Relaxed structures: Cd5ZnSe6

In Cd5ZnSe6, one Cd atom in 10 (site 1 of 5) was replaced by Al, In or Au. All runs used one cell of 24 atoms, in which the atoms and the lattice relaxed.

Cd5ZnSe6 (P1), relaxed in r2SCAN:
24
Lattice="-0.0044 -4.2698 6.993 0.0038 -4.2698 -6.993 11.1564 2.1356 -0.0065" pbc="T T T"
Se 4.943 -4.269 -4.329
Se 8.837 -2.134 -4.307
Cd 2.41 -4.27 -3.502
Zn 9.918 -4.269 -3.513
Cd 6.288 -2.134 -3.505
Se 9.894 -4.269 -1.043
Se 9.894 0 -1.043
Se 6.239 -6.405 -0.851
Se 2.474 -4.27 -0.853
Se 6.239 -2.135 -0.85
Cd 1.173 -6.405 -0.012
Cd 8.734 -6.404 0.018
Cd 4.965 -4.27 0.018
Cd 1.173 -2.135 -0.012
Cd 8.734 -2.134 0.018
Cd 4.965 0 0.018
Se 1.071 -6.404 2.645
Se 1.071 -2.135 2.645
Se 4.939 -4.269 2.664
Se 8.833 -2.134 2.686
Cd 2.406 -4.27 3.491
Zn 9.914 -4.269 3.48
Cd 6.284 -2.134 3.488
Se 2.47 -4.27 6.14

Cd5ZnSe6 (P1), relaxed in PBEsol:
24
Lattice="-0.0036 -4.236 6.9392 0.0028 -4.236 -6.9392 11.0593 2.119 -0.0051" pbc="T T T"
Se 4.9 -4.235 -4.298
Se 8.757 -2.117 -4.273
Cd 2.39 -4.236 -3.475
Zn 9.828 -4.235 -3.485
Cd 6.23 -2.117 -3.478
Se 9.807 -4.235 -1.028
Se 9.807 0.001 -1.028
Se 6.184 -6.354 -0.846
Se 2.453 -4.236 -0.848
Se 6.184 -2.118 -0.846
Cd 1.165 -6.354 -0.011
Cd 8.657 -6.353 0.023
Cd 4.923 -4.236 0.018
Cd 1.165 -2.118 -0.011
Cd 8.657 -2.117 0.023
Cd 4.923 0 0.018
Se 1.066 -6.353 2.623
Se 4.896 -4.235 2.642
Se 1.067 -2.118 2.623
Se 8.753 -2.117 2.667
Cd 2.386 -4.236 3.465
Zn 9.825 -4.235 3.454
Cd 6.227 -2.117 3.461
Se 2.45 -4.236 6.092

Al substituting for Cd (site 1 of 5) in Cd5ZnSe6 (P1), 1 in 10, relaxed in r2SCAN:
24
Lattice="-0.0168 -4.2634 7.007 0.0203 -4.2608 -7.0054 11.1211 2.1264 -0.0299" pbc="T T T"
Se 8.791 -2.15 -4.322
Se 4.723 -4.272 -4.24
Al 2.394 -4.263 -3.507
Zn 9.911 -4.229 -3.51
Cd 6.229 -2.111 -3.509
Se 2.424 -4.262 -1.06
Se 9.866 -4.261 -1.039
Se 9.867 -0.008 -1.047
Se 6.206 -6.43 -0.875
Se 6.21 -2.092 -0.851
Cd 4.95 -4.265 -0.099
Cd 1.176 -6.423 -0.012
Cd 8.697 -6.399 0.015
Cd 1.175 -2.1 -0.018
Cd 8.707 -2.132 0.039
Cd 4.915 0.005 0.087
Se 4.935 -4.252 2.553
Se 1.172 -6.54 2.703
Se 8.881 -2.127 2.699
Se 1.177 -1.992 2.7
Cd 2.462 -4.267 3.466
Zn 9.876 -4.31 3.487
Cd 6.288 -2.154 3.47
Se 2.457 -4.262 6.107

Al substituting for Cd (site 1 of 5) in Cd5ZnSe6 (P1), 1 in 10, relaxed in PBEsol:
24
Lattice="-0.014 -4.2322 6.9493 0.0181 -4.2299 -6.9479 11.0316 2.1101 -0.026" pbc="T T T"
Se 8.719 -2.134 -4.283
Se 4.718 -4.243 -4.206
Al 2.38 -4.233 -3.485
Zn 9.829 -4.201 -3.481
Cd 6.181 -2.093 -3.479
Se 2.405 -4.232 -1.033
Se 9.781 -4.23 -1.023
Se 9.782 -0.009 -1.031
Se 6.157 -6.385 -0.864
Se 6.161 -2.077 -0.844
Cd 4.911 -4.234 -0.1
Cd 1.164 -6.376 -0.013
Cd 8.627 -6.353 0.021
Cd 1.163 -2.085 -0.021
Cd 8.635 -2.117 0.045
Cd 4.876 0.003 0.088
Se 4.9 -4.223 2.531
Se 1.157 -6.473 2.673
Se 8.798 -2.111 2.682
Se 1.162 -1.997 2.669
Cd 2.447 -4.235 3.438
Cd 6.234 -2.145 3.447
Zn 9.795 -4.274 3.458
Se 2.44 -4.23 6.059

In substituting for Cd (site 1 of 5) in Cd5ZnSe6 (P1), 1 in 10, relaxed in r2SCAN:
24
Lattice="-0.0118 -4.2874 7.0161 0.0165 -4.2864 -7.0154 11.2463 2.1373 -0.0227" pbc="T T T"
Se 5.069 -4.295 -4.373
Se 8.933 -2.141 -4.341
In 2.476 -4.289 -3.528
Zn 9.969 -4.294 -3.531
Cd 6.385 -2.135 -3.532
Se 9.964 -4.291 -1.057
Se 9.964 -0.001 -1.059
Se 6.286 -6.424 -0.866
Se 6.289 -2.154 -0.871
Se 2.491 -4.287 -0.818
Cd 1.159 -6.443 -0.018
Cd 8.79 -6.436 0.001
Cd 5.021 -4.287 0.032
Cd 1.158 -2.131 -0.012
Cd 8.796 -2.144 0.001
Cd 5.016 -0.005 -0.02
Se 1.055 -6.413 2.656
Se 4.981 -4.295 2.682
Se 1.043 -2.169 2.663
Se 8.909 -2.15 2.672
Cd 2.441 -4.291 3.503
Zn 9.967 -4.283 3.48
Cd 6.368 -2.167 3.486
Se 2.48 -4.288 6.167

In substituting for Cd (site 1 of 5) in Cd5ZnSe6 (P1), 1 in 10, relaxed in PBEsol:
24
Lattice="-0.0088 -4.2624 6.9415 0.0136 -4.2629 -6.9418 11.1505 2.125 -0.0178" pbc="T T T"
Se 5.014 -4.271 -4.303
Se 8.852 -2.13 -4.286
In 2.439 -4.273 -3.504
Zn 9.883 -4.263 -3.486
Cd 6.322 -2.114 -3.491
Se 9.875 -4.262 -1.028
Se 9.874 -0.001 -1.033
Se 6.231 -6.397 -0.85
Se 6.233 -2.133 -0.854
Se 2.465 -4.264 -0.819
Cd 1.152 -6.412 -0.028
Cd 8.717 -6.397 0.005
Cd 4.982 -4.264 0.005
Cd 1.15 -2.116 -0.029
Cd 8.718 -2.13 0.01
Cd 4.969 -0.004 -0.006
Se 1.058 -6.374 2.631
Se 4.948 -4.269 2.637
Se 1.046 -2.169 2.631
Se 8.839 -2.131 2.656
Zn 9.878 -4.261 3.449
Cd 2.441 -4.27 3.464
Cd 6.313 -2.162 3.452
Se 2.465 -4.263 6.103

Au substituting for Cd (site 1 of 5) in Cd5ZnSe6 (P1), 1 in 10, relaxed in r2SCAN:
24
Lattice="0.0228 -4.1958 6.9879 -0.0139 -4.2125 -6.998 11.2084 2.0902 0.0318" pbc="T T T"
Se 4.869 -4.231 -4.263
Se 8.847 -2.119 -4.284
Au 2.343 -4.196 -3.52
Zn 9.967 -4.212 -3.496
Cd 6.29 -2.147 -3.479
Se 9.984 -4.213 -1.026
Se 9.98 -0.009 -1.019
Se 2.526 -4.198 -0.917
Se 6.297 -6.329 -0.831
Se 6.292 -2.097 -0.826
Cd 1.204 -6.285 -0.017
Cd 8.788 -6.317 0.037
Cd 4.982 -4.215 0.018
Cd 1.2 -2.117 -0.011
Cd 8.783 -2.113 0.04
Cd 4.979 -0.011 0.103
Se 1.086 -6.333 2.644
Se 1.092 -2.062 2.646
Se 4.966 -4.216 2.663
Se 8.874 -2.105 2.708
Cd 2.446 -4.199 3.499
Zn 9.973 -4.213 3.501
Cd 6.318 -2.093 3.513
Se 2.537 -4.19 6.137

Au substituting for Cd (site 1 of 5) in Cd5ZnSe6 (P1), 1 in 10, relaxed in PBEsol:
24
Lattice="0.0069 -4.1727 6.941 -0.0059 -4.1775 -6.944 11.0905 2.0861 0.0109" pbc="T T T"
Se 4.815 -4.182 -4.256
Se 8.758 -2.091 -4.27
Au 2.346 -4.17 -3.489
Zn 9.863 -4.175 -3.486
Cd 6.227 -2.119 -3.471
Se 9.873 -4.177 -1.027
Se 9.872 0 -1.024
Se 2.484 -4.174 -0.918
Se 6.219 -6.271 -0.841
Se 6.217 -2.084 -0.839
Cd 8.688 -6.263 0.028
Cd 1.188 -6.24 0.006
Cd 4.916 -4.179 0.018
Cd 1.188 -2.109 0.007
Cd 8.687 -2.09 0.026
Cd 4.934 -0.002 0.077
Se 1.08 -6.301 2.638
Se 4.901 -4.177 2.641
Se 1.086 -2.044 2.638
Se 8.769 -2.085 2.67
Cd 2.402 -4.174 3.48
Zn 9.862 -4.177 3.461
Cd 6.238 -2.065 3.47
Se 2.487 -4.171 6.098
